Relaxed structures: InAl5N6

One point defect at a time was put into InAl5N6: N vacancy (site 5 of 6); Al vacancy (site 2 of 5); Al vacancy (site 3 of 5). The perfect cell has 24 atoms. Its lattice was held, and the atoms relaxed.

A neutral N vacancy (site 5 of 6) in InAl5N6 (Cm), 24-atom cell, spin-polarized, relaxed in PBEsol (VASP):
23
Lattice="-0.0232 -3.1692 5.1188 0.0232 -3.1692 -5.1188 8.295 1.5846 0" pbc="T T T"
Al 7.444 -3.159 -2.59
Al 4.564 -1.587 -2.554
Al 1.864 -3.167 -2.504
N 6.442 -1.584 -2.155
N 0.962 -4.754 -1.925
N 3.691 -3.169 -1.899
N 0.963 -1.58 -1.921
Al 1.033 -4.764 0.002
In 6.407 -4.755 -0.019
Al 3.613 -3.167 0.023
Al 1.03 -1.576 0.004
In 6.426 -1.59 0.003
Al 3.523 0 0
N 1.85 -3.169 0.647
N 4.373 -4.774 0.668
N 7.618 -3.195 0.683
N 4.372 -1.562 0.665
N 7.609 0.017 0.679
Al 7.422 -3.18 2.53
Al 1.845 -3.168 2.58
Al 4.541 -1.579 2.557
N 6.427 -1.585 2.943
N 3.667 -3.167 3.194

A neutral Al vacancy (site 2 of 5) in InAl5N6 (Cm), 24-atom cell, spin-polarized, relaxed in PBEsol (VASP):
23
Lattice="-0.0232 -3.1692 5.1188 0.0232 -3.1692 -5.1188 8.295 1.5846 0" pbc="T T T"
N 1.82 -3.174 -4.452
Al 7.473 -3.24 -2.622
Al 1.829 -3.182 -2.542
N 6.777 -1.586 -2.153
N 0.937 -4.765 -1.911
N 1.004 -1.564 -1.913
N 3.577 -3.378 -1.839
In 6.341 -1.59 -0.128
Al 0.994 -4.745 0.001
Al 3.579 -3.149 0.038
Al 0.983 -1.588 0.002
In 6.414 -4.746 0.064
Al 3.569 -0.019 0.054
N 4.386 -4.753 0.508
N 7.551 -0.051 0.646
N 1.819 -3.159 0.66
N 7.563 -3.116 0.665
N 4.405 -1.586 0.665
Al 7.486 -3.104 2.517
Al 1.85 -3.153 2.572
Al 4.604 -1.592 2.56
N 6.452 -1.592 3.001
N 3.572 -2.969 3.299

A neutral Al vacancy (site 3 of 5) in InAl5N6 (Cm), 24-atom cell, spin-polarized, relaxed in PBEsol (VASP):
23
Lattice="-0.0232 -3.1692 5.1188 0.0232 -3.1692 -5.1188 8.295 1.5846 0" pbc="T T T"
N 1.72 -3.163 -4.426
Al 1.87 -3.164 -2.559
Al 7.465 -3.17 -2.558
Al 4.581 -1.608 -2.531
N 6.466 -1.593 -2.131
N 0.972 -4.754 -1.923
N 3.682 -3.169 -1.919
N 0.961 -1.578 -1.919
Al 1.033 -4.751 -0.022
In 6.399 -4.766 0.009
Al 3.546 -3.167 -0.021
Al 1.018 -1.576 -0.016
In 6.399 -1.583 0.005
N 1.802 -3.162 0.62
N 4.456 -4.589 0.726
N 7.602 -3.178 0.685
N 4.464 -1.753 0.73
N 7.582 -0.006 0.695
Al 7.43 -3.173 2.55
Al 1.821 -3.168 2.553
Al 4.561 -1.562 2.592
N 3.666 -3.17 2.996
N 6.445 -1.58 2.989
